Crystal record: Li2GeMoSe6 (R-3)

Li2GeMoSe6 was derived from Li2GeMoO6 (R-3; itself made from LiNbO3 by substitution) by replacing O by Se.

Structure relaxed by r2SCAN in the program VASP. Also run on that structure: LDA (GPAW). Relaxed separately: PBEsol (VASP) and the machine-learned potential PET-MAD-S 1.6.

Computing times, on virtual CPUs of a shared Intel Xeon server
Method | k-points | One run
r2SCAN (VASP) | 7×7×7 | not given
PBEsol (VASP) | 7×7×7 | not given
LDA (GPAW) | 7×7×7 | 6 min on 4 CPUs
LAK (VASP) | 7×7×7 | not given
HSE06 (VASP) | 4×4×4 | not given
PET-MAD-S 1.6 | n/a | under 1 s on 1 CPU
One run is the wall time to compute the 10-atom cell from scratch, at fixed geometry with those k-points, plus any analysis of its bands, orbitals and charges, which differs between methods.

An atom moved by 0.8 Å as the cell relaxed, so its bonds may not be those that it was built with. A machine-learned potential finds that this structure, once disturbed, distorts and gains at least 120 meV per atom. The density of states is a broadened average over interpolated bands, and can be 20% or more from the value at the Fermi level itself.

The crystal is trigonal (R-3). Its primitive cell in extended XYZ format, in Å:
10
Lattice="3.2471 -1.8747 5.6474 0 3.7495 5.6474 -3.2471 -1.8747 5.6474" pbc="T T T"
Li 0 0 3.028
Li 0 0 13.914
Se 1.039 -1.778 7.025
Se 1.02 1.789 7.025
Se -1.039 1.778 9.918
Se 2.059 0.011 9.918
Se -1.02 -1.789 9.918
Se -2.059 -0.011 7.025
Ge 0 0 0
Mo 0 0 8.471

At 0 K, PET-MAD-S 1.6 finds it unstable, with imaginary vibration at the zone centre (down to 125i cm⁻¹).

Property | Method and value
Formation energy (eV/atom) | r2SCAN gives −0.439, PBEsol gives −0.388
Volume per atom (Å³) | r2SCAN gives 20.63, PBEsol gives 19.62, PET-MAD-S 1.6 gives 20.22
Bulk modulus (GPa) | PET-MAD-S 1.6 gives 47
Density of states at E_F (states/eV per atom) | r2SCAN gives 0.43, PBEsol gives 0.52, LDA gives 0.51

It has no band gap in r2SCAN, and the states at the Fermi level are mainly Se p and Mo d.